Monoclinic C13H10P4O5 from first principles

This crystal was built from C13H10N4O5 (C2) by replacing N by P.

How was it computed?
r2SCAN+D3(BJ): meta-GGA DFT (our DFT code), gave the structure
HSE06+D3(BJ): hybrid DFT (VASP), at the r2SCAN+D3(BJ) geometry

Computing times, on virtual CPUs of a shared AMD EPYC server
Method | k-points | One run
r2SCAN+D3(BJ) (our DFT code) | 4×3×4 | 1.9 min on 1 CPU
r2SCAN+D4 (our DFT code) | 4×3×4 | 60 s on 1 CPU
TASK (VASP) | 4×3×4 | not given
PBE0 (our DFT code) | 3×2×3 | 71 s on 2 CPUs
HSE06+D3(BJ) (VASP) | 3×2×3 | not given
One run is the wall time to compute the 32-atom cell from scratch, at fixed geometry with those k-points, plus any analysis of its bands, orbitals and charges, which differs between methods.

An atom moved by 1.0 Å as the cell relaxed, so its bonds may not be those that it was built with. A machine-learned potential finds that this structure, once disturbed, distorts and gains at least 23 meV per atom. The formation energy's elemental references include diamond-cubic C and orthorhombic P.

What does the calculation predict?
Property | r2SCAN+D3(BJ) | HSE06+D3(BJ)
Band gap (eV) | 2.23 | 3.01
Formation energy (eV/atom) | −0.317 | n/a
Volume per atom (Å³) | 11.85 | n/a
Harmonic-mean electron mass (m_e) | 2.697 | n/a

In r2SCAN+D3(BJ) the gap is nearly direct; the valence edge is mainly P p, C p and O p; the conduction edge is mainly C p. The machine-learned potential SevenNet-l3i5+D3(BJ) has no result, as it relaxes the crystal to another structure.

What is known of its stability?
At 0 K, rVV10 in our DFT code finds it unstable, with imaginary vibration at the zone centre (down to 37i cm⁻¹).

Where are the atoms?
The crystal is monoclinic, C2 (No. 5), with a = 20.421 Å, b = 5.527 Å, c = 6.930 Å, β = 104.2°. Its sites are H 4c (0.0647, 0.362, 0.374), 4c (0.2803, 0.618, 0.124), 4c (0.2527, 0.281, 0.325), 4c (0.3178, 0.229, 0.674), 4c (0.0533, 0.747, 0.091); C 4c (0.1194, 0.041, 0.325), 4c (0.1043, 0.233, 0.437), 4c (0.1406, 0.256, 0.635), 4c (0.1920, 0.095, 0.723), 4c (0.2931, 0.405, 0.390), 4c (0.3292, 0.378, 0.587), 2a (0, 0.150, 0); P 4c (0.0790, 0.978, 0.065), 4c (0.1190, 0.489, 0.783); O 2a (0, 0.372, 0), 4c (0.4402, 0.131, 0.313), 4c (0.3360, 0.009, 0.017).